Relaxed structures: CuO

In CuO, every O atom was replaced by S or Se. Each began in the structure of CuO, and the atoms and the lattice relaxed within its symmetry.

CuO (P42/mmc), relaxed in PBEsol+D3 (GPAW):
{"group": "P4_2/mmc", "cell": {"a": 2.874, "c": 5.155}, "sites": [["Cu", "2c", 0, 0.5, 0], ["O", "2f", 0.5, 0.5, 0.25]]}

CuO (P42/mmc), relaxed in PBE+D4 (CP2K):
{"group": "P4_2/mmc", "cell": {"a": 2.927, "c": 5.176}, "sites": [["Cu", "2c", 0, 0.5, 0], ["O", "2f", 0.5, 0.5, 0.25]]}

CuS (P42/mmc), relaxed in PBEsol+D3 (GPAW):
{"group": "P4_2/mmc", "cell": {"a": 3.388, "c": 5.938}, "sites": [["Cu", "2c", 0, 0.5, 0], ["S", "2f", 0.5, 0.5, 0.25]]}

CuSe (P42/mmc), unstable to distortion according to a learned potential, relaxed in PBEsol (VASP):
{"group": "P4_2/mmc", "cell": {"a": 3.63, "c": 6.229}, "sites": [["Cu", "2c", 0, 0.5, 0], ["Se", "2f", 0.5, 0.5, 0.25]]}

CuSe (P42/mmc), unstable to distortion according to a learned potential, relaxed in PBEsol+D3 (GPAW):
{"group": "P4_2/mmc", "cell": {"a": 3.567, "c": 6.234}, "sites": [["Cu", "2c", 0, 0.5, 0], ["Se", "2f", 0.5, 0.5, 0.25]]}

CuSe (P42/mmc), unstable to distortion according to a learned potential, relaxed in PBE+D4 (CP2K):
{"group": "P4_2/mmc", "cell": {"a": 3.619, "c": 6.364}, "sites": [["Cu", "2c", 0, 0.5, 0], ["Se", "2f", 0.5, 0.5, 0.25]]}
